Relaxed structures: Ga2AlAsSb2

One point defect at a time was put into Ga2AlAsSb2: Al vacancy (next to 1 As and 3 Sb); Ga vacancy (site 4 of 4). The perfect cell has 24 atoms. Its lattice was held, and the atoms relaxed.

Ga2AlAsSb2 (Pm), relaxed in r2SCAN+rVV10:
{"group": "Pm", "cell": {"a": 7.309, "b": 4.222, "c": 10.333, "beta": 90.13}, "sites": [["Al", "1a", 0.5028, 0, 0.9886], ["Al", "1b", 0.3493, 0.5, 0.6766], ["As", "1a", 0.5047, 0, 0.7485], ["As", "1a", 0.829, 0, 0.4172], ["Ga", "1a", 0.1524, 0, 0.3407], ["Ga", "1a", 0.8221, 0, 0.6575], ["Ga", "1b", 0.6765, 0.5, 0.3387], ["Ga", "1b", 0.9975, 0.5, 0.9975], ["Sb", "1a", 0.1666, 0, 0.0841], ["Sb", "1b", 0.3344, 0.5, 0.4222], ["Sb", "1b", 0.6665, 0.5, 0.0843], ["Sb", "1b", 0.9982, 0.5, 0.7443]]}

A neutral Al vacancy (next to 1 As and 3 Sb) in Ga2AlAsSb2 (Pm), 24-atom cell, relaxed in r2SCAN:
23
Lattice="0 -8.4756 0 7.3411 -4.2378 -0.0011 -0.0015 4.2378 10.3719" pbc="T T T"
Al 3.615 -2.119 0.085
Sb 7.324 -8.492 2.642
As 3.575 -6.357 2.561
Sb 7.324 -4.221 2.642
As 3.616 -2.119 2.592
Al 4.72 -8.435 3.303
Al 4.72 -4.279 3.303
Ga 1.278 -2.119 3.528
Ga 1.33 -6.357 3.575
Sb 4.881 -8.48 5.982
Sb 4.881 -4.234 5.982
As 1.256 -2.119 6.033
As 1.26 -6.357 6.096
Ga 6.222 -6.357 6.822
Ga 2.373 -4.225 6.915
Ga 6.23 -2.119 6.86
Ga 2.373 -0.013 6.915
Sb 6.125 -6.357 9.499
Sb 5.979 -2.119 9.522
Sb 2.595 -4.016 9.564
Sb 2.595 -0.222 9.564
Ga 0.075 -4.253 10.361
Ga 0.075 0.015 10.361

A neutral Al vacancy (next to 1 As and 3 Sb) in Ga2AlAsSb2 (Pm), 24-atom cell, relaxed in PBEsol:
23
Lattice="0 -8.4573 0 7.3188 -4.2287 -0.0044 -0.0063 4.2287 10.3426" pbc="T T T"
Al 3.573 -2.114 0.07
As 3.535 -6.343 2.426
Sb 7.289 -8.481 2.626
Sb 7.289 -4.205 2.626
As 3.6 -2.114 2.579
Al 4.681 -8.391 3.276
Al 4.681 -4.295 3.276
Ga 1.276 -2.114 3.524
Ga 1.349 -6.343 3.582
Sb 4.861 -8.464 5.952
Sb 4.861 -4.222 5.952
As 1.256 -2.114 6.022
As 1.266 -6.343 6.099
Ga 6.205 -6.343 6.803
Ga 2.372 -4.209 6.923
Ga 6.21 -2.114 6.854
Ga 2.372 -0.019 6.923
Sb 6.098 -6.343 9.473
Sb 5.89 -2.114 9.511
Sb 2.63 -3.92 9.569
Sb 2.63 -0.308 9.569
Ga 0.088 -4.258 10.324
Ga 0.088 0.03 10.324

A neutral Al vacancy (next to 1 As and 3 Sb) in Ga2AlAsSb2 (Pm), 24-atom cell, relaxed in r2SCAN+rVV10:
23
Lattice="0 -8.4441 0 7.3093 -4.222 -0.0083 -0.0117 4.222 10.3333" pbc="T T T"
Al 3.588 -2.111 0.075
As 3.545 -6.333 2.502
Sb 7.285 -8.464 2.624
Sb 7.285 -4.202 2.624
As 3.593 -2.111 2.576
Al 4.686 -8.395 3.278
Al 4.686 -4.271 3.278
Ga 1.27 -2.111 3.517
Ga 1.33 -6.333 3.57
Sb 4.852 -8.449 5.95
Sb 4.852 -4.217 5.95
As 1.247 -2.111 6.011
As 1.254 -6.333 6.083
Ga 6.192 -6.333 6.79
Ga 6.198 -2.111 6.835
Ga 2.36 -4.206 6.897
Ga 2.36 -0.016 6.897
Sb 6.087 -6.333 9.456
Sb 2.594 -3.965 9.538
Sb 5.919 -2.111 9.489
Sb 2.594 -0.257 9.538
Ga 0.073 -4.24 10.32
Ga 0.073 0.018 10.32

A neutral Ga vacancy (site 4 of 4) in Ga2AlAsSb2 (Pm), 24-atom cell, relaxed in r2SCAN:
23
Lattice="0 -8.4756 0 7.3411 -4.2378 -0.0011 -0.0015 4.2378 10.3719" pbc="T T T"
Al 3.617 -6.357 0.127
Al 3.67 -2.119 0.148
As 3.627 -6.357 2.622
Sb 0.001 -4.232 2.639
As 3.688 -2.119 2.646
Sb 0.001 -0.006 2.639
Al 4.78 -8.447 3.446
Al 4.78 -4.266 3.446
Ga 1.291 -6.357 3.566
Ga 1.35 -2.119 3.559
As 1.25 -2.119 6.025
Sb 5.005 -8.253 6.113
As 1.262 -6.357 6.06
Sb 5.005 -4.461 6.113
Ga 2.412 -4.211 6.809
Ga 6.19 -2.119 6.795
Ga 2.412 -0.027 6.809
Sb 6.03 -6.357 9.258
Sb 2.41 -4.249 9.486
Sb 6.095 -2.119 9.483
Sb 2.41 0.011 9.486
Ga 7.283 -8.409 10.358
Ga 7.283 -4.305 10.358

A neutral Ga vacancy (site 4 of 4) in Ga2AlAsSb2 (Pm), 24-atom cell, relaxed in PBEsol:
23
Lattice="0 -8.4573 0 7.3188 -4.2287 -0.0044 -0.0063 4.2287 10.3426" pbc="T T T"
Al 3.601 -6.343 0.128
Al 3.68 -2.114 0.153
Sb 7.314 -8.453 2.621
As 3.613 -6.343 2.625
Sb 7.314 -4.233 2.621
As 3.68 -2.114 2.661
Al 4.766 -8.424 3.464
Al 4.766 -4.262 3.464
Ga 1.281 -6.343 3.564
Ga 1.335 -2.114 3.555
As 1.18 -2.114 6.029
Sb 5.027 -8.174 6.136
As 1.262 -6.343 6.053
Sb 5.027 -4.512 6.136
Ga 2.415 -4.189 6.769
Ga 6.157 -2.114 6.753
Ga 2.415 -0.04 6.769
Sb 5.998 -6.343 9.119
Sb 2.398 -4.247 9.448
Sb 6.074 -2.114 9.44
Sb 2.398 0.018 9.448
Ga 7.239 -8.37 10.314
Ga 7.239 -4.316 10.314

A neutral Ga vacancy (site 4 of 4) in Ga2AlAsSb2 (Pm), 24-atom cell, relaxed in r2SCAN+rVV10:
23
Lattice="0 -8.4441 0 7.3093 -4.222 -0.0083 -0.0117 4.222 10.3333" pbc="T T T"
Al 3.599 -6.333 0.125
Al 3.658 -2.111 0.147
As 3.607 -6.333 2.614
Sb -0.003 -4.218 2.625
As 3.673 -2.111 2.643
Sb -0.003 -0.004 2.625
Al 4.758 -8.413 3.439
Al 4.758 -4.253 3.439
Ga 1.338 -2.111 3.546
Ga 1.281 -6.333 3.555
As 1.254 -6.333 6.04
As 1.212 -2.111 6.008
Sb 4.994 -8.201 6.104
Sb 4.994 -4.465 6.104
Ga 2.399 -4.19 6.774
Ga 6.156 -2.111 6.758
Ga 2.399 -0.032 6.774
Sb 5.988 -6.333 9.176
Sb 2.389 -4.235 9.443
Sb 6.059 -2.111 9.437
Sb 2.389 0.013 9.443
Ga 7.235 -8.37 10.305
Ga 7.235 -4.296 10.305
